Relaxed structures: RbLaW2O8

In RbLaW2O8, one O atom in 16 (site 4 of 5) was replaced by P, S or Cl. All runs used one cell of 24 atoms, in which the atoms and the lattice relaxed.

RbLaW2O8 (C2/m), relaxed in HSE06:
{"group": "C2/m", "cell": {"a": 10.405, "b": 10.925, "c": 7.692, "beta": 126.1}, "sites": [["La", "4g", 0, 0.1977, 0], ["O", "4i", 0.0139, 0.5, 0.3465], ["O", "4i", 0.0848, 0, 0.9107], ["O", "8j", 0.0434, 0.2398, 0.3579], ["O", "8j", 0.1655, 0.3752, 0.0488], ["O", "8j", 0.2149, 0.3742, 0.731], ["Rb", "4i", 0.1862, 0, 0.5329], ["W", "4h", 0, 0.3373, 0.5], ["W", "4i", 0.1974, 0.5, 0.9314]]}

RbLaW2O8 (C2/m), relaxed in PBEsol:
{"group": "C2/m", "cell": {"a": 10.364, "b": 10.855, "c": 7.646, "beta": 126.02}, "sites": [["La", "4g", 0, 0.1969, 0], ["O", "4i", 0.0147, 0.5, 0.3462], ["O", "4i", 0.0813, 0, 0.9059], ["O", "8j", 0.0436, 0.2382, 0.3554], ["O", "8j", 0.1662, 0.3734, 0.0519], ["O", "8j", 0.2168, 0.374, 0.7319], ["Rb", "4i", 0.1869, 0, 0.533], ["W", "4h", 0, 0.3371, 0.5], ["W", "4i", 0.199, 0.5, 0.9333]]}

RbLaW2O8 (C2/m), relaxed in r2SCAN:
{"group": "C2/m", "cell": {"a": 10.393, "b": 10.939, "c": 7.682, "beta": 126.04}, "sites": [["La", "4g", 0, 0.1974, 0], ["O", "4i", 0.0141, 0.5, 0.3454], ["O", "4i", 0.0835, 0, 0.9083], ["O", "8j", 0.0438, 0.239, 0.3571], ["O", "8j", 0.1666, 0.3745, 0.0517], ["O", "8j", 0.2155, 0.3743, 0.7308], ["Rb", "4i", 0.1853, 0, 0.5322], ["W", "4h", 0, 0.3369, 0.5], ["W", "4i", 0.1978, 0.5, 0.933]]}

P substituting for O (site 4 of 5) in RbLaW2O8 (C2/m), 1 in 16, spin-polarized, relaxed in HSE06:
24
Lattice="5.1176 -5.5199 -0.0887 5.3808 5.7816 0.0808 -4.6108 -0.0138 6.2261" pbc="T T T"
La 4.98 -3.465 -0.05
O 6.918 1.689 0.231
W 2.881 0.048 0.399
O 9.304 0.187 0.472
P 6.61 -1.275 0.78
O 1.795 1.436 1.624
O 1.717 -1.317 1.662
O 4.118 2.89 2.1
O 3.79 0.007 2.15
O 3.85 -2.938 2.327
Rb 6.411 0.823 2.97
W 2.896 -1.681 3.105
W 2.953 1.927 3.051
Rb -0.48 -0.228 3.317
O 1.948 3.076 3.921
O 1.698 -2.553 4.076
O 2.12 0.25 4.061
O 4.215 1.589 4.449
O 4.073 -1.248 4.578
O -3.271 0.037 5.623
W 3.095 0.239 5.759
O -0.928 -1.401 5.935
O -0.79 1.348 5.915
La 0.748 3.534 6.164

P substituting for O (site 4 of 5) in RbLaW2O8 (C2/m), 1 in 16, spin-polarized, relaxed in PBEsol:
24
Lattice="5.0714 -5.4911 -0.0961 5.3077 5.7279 0.1388 -4.5292 0.0321 6.1774" pbc="T T T"
La 4.904 -3.473 -0.039
O 6.871 1.692 0.279
W 2.855 0.063 0.403
O 9.191 0.115 0.545
P 6.47 -1.301 0.849
O 1.769 1.447 1.616
O 1.691 -1.294 1.653
O 4.108 2.89 2.092
O 3.775 0.019 2.163
O 3.812 -2.955 2.315
Rb 6.376 0.859 2.97
W 2.882 -1.663 3.1
W 2.937 1.93 3.062
Rb -0.469 -0.248 3.292
O 1.935 3.108 3.929
O 1.663 -2.515 4.094
O 2.084 0.264 4.064
O 4.207 1.597 4.445
O 4.056 -1.229 4.57
O -3.209 0.087 5.552
W 3.068 0.225 5.762
O -0.849 -1.35 5.9
O -0.716 1.419 5.877
La 0.787 3.537 6.149

P substituting for O (site 4 of 5) in RbLaW2O8 (C2/m), 1 in 16, spin-polarized, relaxed in r2SCAN:
24
Lattice="5.083 -5.5498 -0.1106 5.3156 5.7859 0.1204 -4.5574 0.0313 6.2253" pbc="T T T"
La 4.91 -3.499 -0.046
O 6.918 1.713 0.248
W 2.865 0.058 0.403
O 9.2 0.111 0.499
P 6.481 -1.286 0.824
O 1.774 1.445 1.632
O 1.688 -1.315 1.661
O 4.106 2.897 2.095
O 3.768 0 2.162
O 3.799 -2.987 2.339
Rb 6.397 0.879 2.975
W 2.876 -1.687 3.107
W 2.935 1.948 3.068
Rb -0.5 -0.265 3.308
O 1.945 3.134 3.926
O 1.652 -2.522 4.096
O 2.076 0.282 4.089
O 4.203 1.604 4.447
O 4.042 -1.237 4.575
O -3.23 0.099 5.61
W 3.049 0.234 5.779
O -0.906 -1.365 5.934
O -0.732 1.4 5.916
La 0.778 3.567 6.176

S substituting for O (site 4 of 5) in RbLaW2O8 (C2/m), 1 in 16, relaxed in HSE06:
24
Lattice="5.1175 -5.5192 -0.0447 5.3444 5.7418 0.0558 -4.5825 -0.0375 6.2203" pbc="T T T"
O 6.912 1.684 0.279
W 2.862 0.023 0.409
O 9.272 0.213 0.473
S 6.707 -1.317 0.696
O 1.719 -1.333 1.668
O 1.761 1.408 1.659
O 3.76 0 2.17
O 4.113 2.859 2.164
O 3.89 -2.937 2.296
Rb 6.348 0.624 2.976
W 2.914 -1.718 3.105
W 2.924 1.889 3.056
Rb -0.486 -0.189 3.305
O 1.914 3.024 3.942
O 1.733 -2.63 4.062
O 2.098 0.198 4.1
O 4.1 -1.273 4.541
O 4.173 1.517 4.491
O -3.251 0.021 5.626
W 3.09 0.228 5.758
O -0.925 -1.429 5.912
O -0.777 1.32 5.945
La 0.434 -3.462 6.182
La 0.69 3.465 6.182

S substituting for O (site 4 of 5) in RbLaW2O8 (C2/m), 1 in 16, relaxed in PBEsol:
24
Lattice="5.0888 -5.4838 -0.0521 5.3078 5.6986 0.0867 -4.5403 -0.0133 6.1716" pbc="T T T"
O 6.893 1.692 0.314
W 2.843 0.034 0.399
O 9.228 0.17 0.524
S 6.613 -1.315 0.737
O 1.739 1.403 1.641
O 1.693 -1.322 1.653
O 4.113 2.854 2.134
O 3.757 0.004 2.163
O 3.87 -2.942 2.281
Rb 6.321 0.671 2.959
W 2.914 1.887 3.046
W 2.898 -1.699 3.092
Rb -0.476 -0.207 3.281
O 1.906 3.045 3.936
O 1.703 -2.599 4.072
O 2.078 0.206 4.077
O 4.089 -1.257 4.535
O 4.175 1.522 4.471
O -3.231 0.048 5.549
W 3.085 0.221 5.743
O -0.9 -1.413 5.856
O -0.737 1.36 5.888
La 0.427 -3.432 6.143
La 0.735 3.473 6.151

S substituting for O (site 4 of 5) in RbLaW2O8 (C2/m), 1 in 16, relaxed in r2SCAN:
24
Lattice="5.1027 -5.5329 -0.0723 5.3148 5.7429 0.0869 -4.5617 0.0005 6.2156" pbc="T T T"
La 4.975 -3.445 -0.039
O 6.93 1.699 0.295
W 2.86 0.03 0.402
O 9.235 0.165 0.49
S 6.615 -1.303 0.726
O 1.697 -1.335 1.664
O 1.753 1.414 1.657
O 4.124 2.857 2.146
O 3.756 -0.012 2.165
O 3.857 -2.972 2.308
Rb 6.345 0.692 2.976
W 2.899 -1.717 3.101
W 2.915 1.913 3.06
Rb -0.501 -0.224 3.295
O 1.921 3.086 3.933
O 1.693 -2.595 4.079
O 2.074 0.233 4.103
O 4.076 -1.258 4.544
O 4.17 1.536 4.483
O -3.238 0.072 5.607
W 3.067 0.236 5.765
O -0.937 -1.409 5.893
O -0.742 1.359 5.925
La 0.729 3.509 6.184

Cl substituting for O (site 4 of 5) in RbLaW2O8 (C2/m), 1 in 16, spin-polarized, relaxed in HSE06:
24
Lattice="5.1724 -5.4877 0.0379 5.3479 5.6589 0.0776 -4.5455 -0.0508 6.2342" pbc="T T T"
La 5.102 -3.448 0.071
O 6.776 1.56 0.346
W 2.901 -0.039 0.446
O 9.349 0.149 0.617
Cl 6.864 -1.391 0.824
O 1.774 -1.356 1.735
O 1.767 1.39 1.677
O 3.822 -0.014 2.182
O 4.149 2.784 2.217
O 3.962 -2.904 2.382
Rb 6.399 0.532 3.064
W 2.905 1.839 3.071
W 2.946 -1.711 3.191
Rb -0.461 -0.213 3.346
O 1.93 2.991 3.973
O 2.174 0.184 4.064
O 1.794 -2.648 4.156
O 4.144 -1.271 4.643
O 4.236 1.528 4.57
O -3.187 -0.077 5.681
W 3.253 0.342 5.751
O -0.801 -1.476 5.972
O -0.771 1.278 5.97
La 0.667 3.416 6.245

Cl substituting for O (site 4 of 5) in RbLaW2O8 (C2/m), 1 in 16, spin-polarized, relaxed in PBEsol:
24
Lattice="5.1508 -5.4694 0.0409 5.3031 5.619 0.0903 -4.507 -0.0361 6.1774" pbc="T T T"
La 5.072 -3.436 0.073
W 2.872 -0.033 0.432
O 6.726 1.546 0.379
O 9.29 0.112 0.664
Cl 6.824 -1.407 0.833
O 1.746 -1.359 1.712
O 1.734 1.375 1.662
O 3.808 -0.018 2.172
O 4.136 2.78 2.196
O 3.957 -2.916 2.345
Rb 6.361 0.522 3.046
W 2.884 1.83 3.059
W 2.94 -1.71 3.167
Rb -0.444 -0.215 3.314
O 1.902 2.998 3.974
O 1.78 -2.648 4.149
O 2.156 0.17 4.053
O 4.24 1.515 4.54
O 4.148 -1.268 4.614
O -3.181 -0.058 5.596
W 3.258 0.338 5.726
O -0.788 -1.47 5.899
O -0.748 1.309 5.902
La 0.69 3.405 6.196

Cl substituting for O (site 4 of 5) in RbLaW2O8 (C2/m), 1 in 16, spin-polarized, relaxed in r2SCAN:
24
Lattice="5.1636 -5.5145 0.0303 5.3135 5.6629 0.093 -4.5223 -0.0279 6.22" pbc="T T T"
La 5.089 -3.465 0.07
W 2.897 -0.043 0.434
O 6.746 1.554 0.37
O 9.307 0.115 0.643
Cl 6.828 -1.406 0.854
O 1.757 -1.369 1.725
O 1.75 1.384 1.676
O 3.817 -0.031 2.173
O 4.153 2.775 2.216
O 3.947 -2.941 2.378
Rb 6.385 0.557 3.07
W 2.882 1.85 3.073
W 2.945 -1.72 3.182
Rb -0.469 -0.234 3.329
O 1.917 3.03 3.971
O 2.159 0.197 4.069
O 1.774 -2.637 4.165
O 4.14 -1.267 4.631
O 4.225 1.531 4.569
O -3.174 -0.052 5.649
W 3.246 0.348 5.757
O -0.796 -1.472 5.938
O -0.751 1.304 5.94
La 0.684 3.438 6.239
